Crystal record: C20F18N4 (P-1)

C20F18N4 was derived from C20H18N4 (P-1) by replacing H by F.

Method
We optimised the atoms and lattice with plane-wave rVV10 in our DFT code, keeping the symmetry. We then ran G0W0@r2SCAN (VASP) on the result.

Computing times, on virtual CPUs of a shared Intel Xeon server
Method | k-points | One run
rVV10 (our DFT code) | 4×3×2 | 86 s on 2 CPUs
r2SCAN+D3(BJ) (VASP) | 4×3×2 | not given
DD-RSH-CAM (our DFT code) | 2×2×1 | 90 s on 2 CPUs
HSE06+D3(BJ) (VASP) | 2×2×1 | not given
G0W0@r2SCAN (VASP) | 2×2×2 | not given
One run is the wall time to compute the 42-atom cell from scratch, at fixed geometry with those k-points, plus any analysis of its bands, orbitals and charges, which differs between methods. One run of DD-RSH-CAM (our DFT code) leaves out the run for its permittivity.

An atom moved by 1.0 Å as the cell relaxed, so its bonds may not be those that it was built with. The G0W0@r2SCAN gap is rough, as its basis and k-mesh aren't fully converged. The formation energy's elemental references include diamond-cubic C.

Properties
Band gap (eV): rVV10 gives 1.78, G0W0@r2SCAN gives 4.18
Formation energy (eV/atom): rVV10 gives −0.802
Volume per atom (Å³): rVV10 gives 11.88
Bulk modulus (GPa): rVV10 gives 13

In rVV10 the gap is nearly direct; the valence edge is mainly C p and N p; the conduction edge is mainly C p and N p. Local-orbital LDA in the program SIESTA has no result, as its relaxation didn't settle in 14 steps. Local-orbital LDA in the program CP2K has no result, as its relaxation didn't settle in 14 steps.

Stability
At 0 K, rVV10 finds no imaginary vibration at the zone centre.

Structure
data_C20F18N4
_symmetry_space_group_name_H-M 'P-1'
_symmetry_Int_Tables_number 2
_cell_length_a 6.394
_cell_length_b 8.986
_cell_length_c 9.353
_cell_angle_alpha 97.35
_cell_angle_beta 96.55
_cell_angle_gamma 108.42
loop_
_atom_site_label
_atom_site_fract_x
_atom_site_fract_y
_atom_site_fract_z
F1 0.5752 0.1043 0.6502
F2 0.2223 0.2266 0.4602
F3 0.3559 0.5344 0.5929
F4 0.3127 0.6013 0.1933
F5 0.5289 0.1842 0.2283
F6 0.5467 0.388 0.1153
F7 0.6087 0.179 0.0062
F8 0.1864 0.2752 0.8967
F9 0.8275 0.0055 0.2544
C1 0.2296 0.7865 0.3601
C2 0.0907 0.2739 0.5454
C3 0.1628 0.4316 0.6172
C4 0.0323 0.4828 0.7109
C5 0.1731 0.6326 0.2807
C6 0.8942 0.3555 0.1984
C7 0.6409 0.2754 0.1378
C8 0.0081 0.1489 0.0803
C9 0.0957 0.1397 0.9497
C10 0.9119 0.0045 0.1286
N1 0.101 0.832 0.4439
N2 0.0439 0.2975 0.1641